Relaxed structures: ZrRuPdGa

In ZrRuPdGa, every Zr atom was replaced by Ti or Hf. Each began in the structure of ZrRuPdGa, and the atoms and the lattice relaxed within its symmetry.

ZrRuPdGa (I-4m2), relaxed in rSCAN (VASP):
{"group": "I-4m2", "cell": {"a": 4.237, "c": 7.048}, "sites": [["Ga", "2b", 0, 0, 0.5], ["Pd", "2c", 0, 0.5, 0.25], ["Ru", "2d", 0, 0.5, 0.75], ["Zr", "2a", 0, 0, 0]]}

ZrRuPdGa (I-4m2), relaxed in TM (VASP):
{"group": "I-4m2", "cell": {"a": 4.215, "c": 7.046}, "sites": [["Ga", "2b", 0, 0, 0.5], ["Pd", "2c", 0, 0.5, 0.25], ["Ru", "2d", 0, 0.5, 0.75], ["Zr", "2a", 0, 0, 0]]}

ZrRuPdGa (I-4m2), relaxed in HSE06 (our DFT code):
{"group": "I-4m2", "cell": {"a": 4.24, "c": 6.997}, "sites": [["Ga", "2b", 0, 0, 0.5], ["Pd", "2c", 0, 0.5, 0.25], ["Ru", "2d", 0, 0.5, 0.75], ["Zr", "2a", 0, 0, 0]]}

ZrRuPdGa (I-4m2), relaxed in LDA (SIESTA):
{"group": "I-4m2", "cell": {"a": 4.172, "c": 7.009}, "sites": [["Ga", "2b", 0, 0, 0.5], ["Pd", "2c", 0, 0.5, 0.25], ["Ru", "2d", 0, 0.5, 0.75], ["Zr", "2a", 0, 0, 0]]}

TiRuPdGa (I-4m2), relaxed in PBEsol (our DFT code):
{"group": "I-4m2", "cell": {"a": 4.084, "c": 6.76}, "sites": [["Ga", "2b", 0, 0, 0.5], ["Pd", "2c", 0, 0.5, 0.25], ["Ru", "2d", 0, 0.5, 0.75], ["Ti", "2a", 0, 0, 0]]}

TiRuPdGa (I-4m2), relaxed in rSCAN (VASP):
{"group": "I-4m2", "cell": {"a": 4.118, "c": 6.753}, "sites": [["Ga", "2b", 0, 0, 0.5], ["Pd", "2c", 0, 0.5, 0.25], ["Ru", "2d", 0, 0.5, 0.75], ["Ti", "2a", 0, 0, 0]]}

TiRuPdGa (I-4m2), relaxed in TM (VASP):
{"group": "I-4m2", "cell": {"a": 4.105, "c": 6.77}, "sites": [["Ga", "2b", 0, 0, 0.5], ["Pd", "2c", 0, 0.5, 0.25], ["Ru", "2d", 0, 0.5, 0.75], ["Ti", "2a", 0, 0, 0]]}

TiRuPdGa (I-4m2), relaxed in HSE06 (our DFT code):
{"group": "I-4m2", "cell": {"a": 4.115, "c": 6.717}, "sites": [["Ga", "2b", 0, 0, 0.5], ["Pd", "2c", 0, 0.5, 0.25], ["Ru", "2d", 0, 0.5, 0.75], ["Ti", "2a", 0, 0, 0]]}

TiRuPdGa (I-4m2), relaxed in LDA (SIESTA):
{"group": "I-4m2", "cell": {"a": 4.056, "c": 6.721}, "sites": [["Ga", "2b", 0, 0, 0.5], ["Pd", "2c", 0, 0.5, 0.25], ["Ru", "2d", 0, 0.5, 0.75], ["Ti", "2a", 0, 0, 0]]}

HfRuPdGa (I-4m2), relaxed in rSCAN (VASP):
{"group": "I-4m2", "cell": {"a": 4.221, "c": 6.964}, "sites": [["Ga", "2b", 0, 0, 0.5], ["Hf", "2a", 0, 0, 0], ["Pd", "2c", 0, 0.5, 0.25], ["Ru", "2d", 0, 0.5, 0.75]]}

HfRuPdGa (I-4m2), relaxed in TM (VASP):
{"group": "I-4m2", "cell": {"a": 4.202, "c": 6.971}, "sites": [["Ga", "2b", 0, 0, 0.5], ["Hf", "2a", 0, 0, 0], ["Pd", "2c", 0, 0.5, 0.25], ["Ru", "2d", 0, 0.5, 0.75]]}

HfRuPdGa (I-4m2), relaxed in HSE06 (our DFT code):
{"group": "I-4m2", "cell": {"a": 4.234, "c": 6.952}, "sites": [["Ga", "2b", 0, 0, 0.5], ["Hf", "2a", 0, 0, 0], ["Pd", "2c", 0, 0.5, 0.25], ["Ru", "2d", 0, 0.5, 0.75]]}

HfRuPdGa (I-4m2), relaxed in LDA (SIESTA):
{"group": "I-4m2", "cell": {"a": 4.166, "c": 6.91}, "sites": [["Ga", "2b", 0, 0, 0.5], ["Hf", "2a", 0, 0, 0], ["Pd", "2c", 0, 0.5, 0.25], ["Ru", "2d", 0, 0.5, 0.75]]}

TiRuPdGa (I-4m2), held on the lattice of ZrRuPdGa, relaxed in r2SCAN (our DFT code):
{"group": "I-4m2", "cell": {"a": 4.24, "c": 7.042}, "sites": [["Ga", "2b", 0, 0, 0.5], ["Pd", "2c", 0, 0.5, 0.25], ["Ru", "2d", 0, 0.5, 0.75], ["Ti", "2a", 0, 0, 0]]}

TiRuPdGa (I-4m2), held on the lattice of ZrRuPdGa, relaxed in PBEsol (our DFT code):
{"group": "I-4m2", "cell": {"a": 4.198, "c": 7.048}, "sites": [["Ga", "2b", 0, 0, 0.5], ["Pd", "2c", 0, 0.5, 0.25], ["Ru", "2d", 0, 0.5, 0.75], ["Ti", "2a", 0, 0, 0]]}

TiRuPdGa (I-4m2), held on the lattice of ZrRuPdGa, relaxed in rSCAN (VASP):
{"group": "I-4m2", "cell": {"a": 4.237, "c": 7.049}, "sites": [["Ga", "2b", 0, 0, 0.5], ["Pd", "2c", 0, 0.5, 0.25], ["Ru", "2d", 0, 0.5, 0.75], ["Ti", "2a", 0, 0, 0]]}

TiRuPdGa (I-4m2), held on the lattice of ZrRuPdGa, relaxed in TM (VASP):
{"group": "I-4m2", "cell": {"a": 4.215, "c": 7.046}, "sites": [["Ga", "2b", 0, 0, 0.5], ["Pd", "2c", 0, 0.5, 0.25], ["Ru", "2d", 0, 0.5, 0.75], ["Ti", "2a", 0, 0, 0]]}

TiRuPdGa (I-4m2), held on the lattice of ZrRuPdGa, relaxed in HSE06 (our DFT code):
{"group": "I-4m2", "cell": {"a": 4.238, "c": 7.0}, "sites": [["Ga", "2b", 0, 0, 0.5], ["Pd", "2c", 0, 0.5, 0.25], ["Ru", "2d", 0, 0.5, 0.75], ["Ti", "2a", 0, 0, 0]]}

TiRuPdGa (I-4m2), held on the lattice of ZrRuPdGa, relaxed in LDA (SIESTA):
{"group": "I-4m2", "cell": {"a": 4.172, "c": 7.008}, "sites": [["Ga", "2b", 0, 0, 0.5], ["Pd", "2c", 0, 0.5, 0.25], ["Ru", "2d", 0, 0.5, 0.75], ["Ti", "2a", 0, 0, 0]]}
